Computed properties of AgPt7 (R-3m)

AgPt7 was built from AgCu7 (R-3m) by replacing Cu by Pt.

r2SCAN: meta-GGA DFT (VASP), gave the structure
PBEsol: plane-wave DFT (VASP), relaxed for itself
SevenNet-l3i5: machine-learned potential, relaxed for itself

Computing times, on virtual CPUs of a shared Intel Xeon server
Method | k-points | One run
r2SCAN (VASP) | 16×16×16 | 6.6 min on 16 CPUs
PBEsol (VASP) | 16×16×16 | 2.9 min on 12 CPUs
mBEEF (VASP) | 16×16×16 | 11 min on 16 CPUs
SevenNet-l3i5 | n/a | under 1 s on 1 CPU
One run is the wall time to compute the 8-atom cell from scratch, at fixed geometry with those k-points, plus any analysis of its bands, orbitals and charges, which differs between methods.

The density of states is a broadened average over interpolated bands, and can be 20% or more from the value at the Fermi level itself.

{"space_group": "R-3m (No. 166, hexagonal axes)", "abc_angstrom": [2.783, 2.783, 55.496], "angles": [90, 90, 120], "sites": [["Pt", "3a", 0, 0, 0], ["Pt", "6c", 0, 0, 0.1239], ["Pt", "6c", 0, 0, 0.2511], ["Pt", "6c", 0, 0, 0.3743], ["Ag", "3b", 0, 0, 0.5]]}

Property | Method and value
Formation energy (eV/atom) | r2SCAN gives −0.003, PBEsol gives 0.002, SevenNet-l3i5 gives −0.010
Volume per atom (Å³) | r2SCAN gives 15.51, PBEsol gives 15.16, SevenNet-l3i5 gives 15.89
Bulk modulus (GPa) | SevenNet-l3i5 gives 220
Density of states at E_F (states/eV per atom) | r2SCAN gives 1.50, PBEsol gives 1.55

It has no band gap in r2SCAN, and the states at the Fermi level are mainly Pt d.

At 0 K, SevenNet-l3i5 finds no imaginary vibration in a supercell of 32 atoms.